Relaxed structures: LaPtAs

Biaxial strain was applied to LaPtAs in the (110) plane. Positive strain is tensile. Indices refer to the conventional cell of the ordered crystal (I41md). The atoms and the rest of the lattice relaxed, so that the only stress is the imposed one.

LaPtAs (I41md), relaxed in OFR2 (VASP):
{"group": "I4_1md", "cell": {"a": 4.204, "c": 15.107}, "sites": [["As", "4a", 0, 0, 0.4173], ["La", "4a", 0, 0, 0.0001], ["Pt", "4a", 0, 0, 0.5824]]}

LaPtAs (I41md), relaxed in HSE03 (our DFT code):
{"group": "I4_1md", "cell": {"a": 4.235, "c": 15.126}, "sites": [["As", "4a", 0, 0, 0.417], ["La", "4a", 0, 0, 0], ["Pt", "4a", 0, 0, 0.5829]]}

LaPtAs (I41md), -1.5% biaxial strain in the (110) plane, relaxed in r2SCAN (our DFT code):
{"group": "Fdd2", "cell": {"a": 5.91, "b": 6.096, "c": 14.932}, "sites": [["As", "8a", 0, 0, 0.6667], ["La", "8a", 0, 0, 0.2496], ["Pt", "8a", 0, 0, 0.8336]]}

LaPtAs (I41md), -1.5% biaxial strain in the (110) plane, relaxed in PBEsol (our DFT code):
{"group": "Fdd2", "cell": {"a": 5.844, "b": 6.027, "c": 14.829}, "sites": [["As", "8a", 0, 0, 0.6671], ["La", "8a", 0, 0, 0.2494], ["Pt", "8a", 0, 0, 0.8333]]}

LaPtAs (I41md), -1.5% biaxial strain in the (110) plane, relaxed in OFR2 (VASP):
{"group": "Fdd2", "cell": {"a": 5.855, "b": 6.043, "c": 14.872}, "sites": [["As", "8a", 0, 0, 0.667], ["La", "8a", 0, 0, 0.2495], ["Pt", "8a", 0, 0, 0.8333]]}

LaPtAs (I41md), -1.5% biaxial strain in the (110) plane, relaxed in HSE06 (our DFT code):
{"group": "Fdd2", "cell": {"a": 5.894, "b": 6.076, "c": 14.894}, "sites": [["As", "8a", 0, 0, 0.6666], ["La", "8a", 0, 0, 0.2497], ["Pt", "8a", 0, 0, 0.8335]]}

LaPtAs (I41md), -1.5% biaxial strain in the (110) plane, relaxed in HSE03 (our DFT code):
{"group": "Fdd2", "cell": {"a": 5.899, "b": 6.081, "c": 14.9}, "sites": [["As", "8a", 0, 0, 0.6667], ["La", "8a", 0, 0, 0.2496], ["Pt", "8a", 0, 0, 0.8335]]}

LaPtAs (I41md), +1.5% biaxial strain in the (110) plane, relaxed in r2SCAN (our DFT code):
{"group": "Fdd2", "cell": {"a": 5.911, "b": 6.09, "c": 15.387}, "sites": [["As", "8a", 0, 0, 0.5829], ["La", "8a", 0, 0, 0.9994], ["Pt", "8a", 0, 0, 0.4179]]}

LaPtAs (I41md), +1.5% biaxial strain in the (110) plane, relaxed in PBEsol (our DFT code):
{"group": "Fdd2", "cell": {"a": 5.847, "b": 6.022, "c": 15.281}, "sites": [["As", "8a", 0, 0, 0.5825], ["La", "8a", 0, 0, 0.9997], ["Pt", "8a", 0, 0, 0.4181]]}

LaPtAs (I41md), +1.5% biaxial strain in the (110) plane, relaxed in OFR2 (VASP):
{"group": "Fdd2", "cell": {"a": 5.857, "b": 6.033, "c": 15.325}, "sites": [["As", "8a", 0, 0, 0.5826], ["La", "8a", 0, 0, 0.9994], ["Pt", "8a", 0, 0, 0.4182]]}

LaPtAs (I41md), +1.5% biaxial strain in the (110) plane, relaxed in HSE06 (our DFT code):
{"group": "Fdd2", "cell": {"a": 5.898, "b": 6.074, "c": 15.348}, "sites": [["As", "8a", 0, 0, 0.583], ["La", "8a", 0, 0, 0.9994], ["Pt", "8a", 0, 0, 0.4178]]}

LaPtAs (I41md), +1.5% biaxial strain in the (110) plane, relaxed in HSE03 (our DFT code):
{"group": "Fdd2", "cell": {"a": 5.903, "b": 6.078, "c": 15.354}, "sites": [["As", "8a", 0, 0, 0.5829], ["La", "8a", 0, 0, 0.9995], ["Pt", "8a", 0, 0, 0.4178]]}

LaPtAs (I41md), +3% biaxial strain in the (110) plane, relaxed in r2SCAN (our DFT code):
{"group": "Fdd2", "cell": {"a": 5.826, "b": 6.18, "c": 15.614}, "sites": [["As", "8a", 0, 0, 0.5831], ["La", "8a", 0, 0, 0.9985], ["Pt", "8a", 0, 0, 0.4186]]}

LaPtAs (I41md), +3% biaxial strain in the (110) plane, relaxed in PBEsol (our DFT code):
{"group": "Fdd2", "cell": {"a": 5.764, "b": 6.111, "c": 15.507}, "sites": [["As", "8a", 0, 0, 0.5826], ["La", "8a", 0, 0, 0.9988], ["Pt", "8a", 0, 0, 0.4188]]}

LaPtAs (I41md), +3% biaxial strain in the (110) plane, relaxed in OFR2 (VASP):
{"group": "Fdd2", "cell": {"a": 5.77, "b": 6.122, "c": 15.551}, "sites": [["As", "8a", 0, 0, 0.5828], ["La", "8a", 0, 0, 0.9984], ["Pt", "8a", 0, 0, 0.419]]}

LaPtAs (I41md), +3% biaxial strain in the (110) plane, relaxed in HSE06 (our DFT code):
{"group": "Fdd2", "cell": {"a": 5.818, "b": 6.163, "c": 15.575}, "sites": [["As", "8a", 0, 0, 0.583], ["La", "8a", 0, 0, 0.9987], ["Pt", "8a", 0, 0, 0.4184]]}

LaPtAs (I41md), +3% biaxial strain in the (110) plane, relaxed in HSE03 (our DFT code):
{"group": "Fdd2", "cell": {"a": 5.822, "b": 6.168, "c": 15.581}, "sites": [["As", "8a", 0, 0, 0.583], ["La", "8a", 0, 0, 0.9988], ["Pt", "8a", 0, 0, 0.4184]]}

LaPtAs (I41md), +3% biaxial strain in the (110) plane, other dimensions held, relaxed in r2SCAN (our DFT code):
{"group": "Fdd2", "cell": {"a": 6.0, "b": 6.18, "c": 15.614}, "sites": [["As", "8a", 0, 0, 0.5832], ["La", "8a", 0, 0, 0.999], ["Pt", "8a", 0, 0, 0.418]]}

LaPtAs (I41md), +3% biaxial strain in the (110) plane, other dimensions held, relaxed in PBEsol (our DFT code):
{"group": "Fdd2", "cell": {"a": 5.933, "b": 6.111, "c": 15.507}, "sites": [["As", "8a", 0, 0, 0.5827], ["La", "8a", 0, 0, 0.9993], ["Pt", "8a", 0, 0, 0.4182]]}

LaPtAs (I41md), +3% biaxial strain in the (110) plane, other dimensions held, relaxed in OFR2 (VASP):
{"group": "Fdd2", "cell": {"a": 5.944, "b": 6.122, "c": 15.551}, "sites": [["As", "8a", 0, 0, 0.5829], ["La", "8a", 0, 0, 0.9988], ["Pt", "8a", 0, 0, 0.4184]]}

LaPtAs (I41md), +3% biaxial strain in the (110) plane, other dimensions held, relaxed in HSE06 (our DFT code):
{"group": "Fdd2", "cell": {"a": 5.984, "b": 6.163, "c": 15.575}, "sites": [["As", "8a", 0, 0, 0.5832], ["La", "8a", 0, 0, 0.9991], ["Pt", "8a", 0, 0, 0.4179]]}

LaPtAs (I41md), +3% biaxial strain in the (110) plane, other dimensions held, relaxed in HSE03 (our DFT code):
{"group": "Fdd2", "cell": {"a": 5.988, "b": 6.168, "c": 15.581}, "sites": [["As", "8a", 0, 0, 0.5832], ["La", "8a", 0, 0, 0.9992], ["Pt", "8a", 0, 0, 0.4179]]}
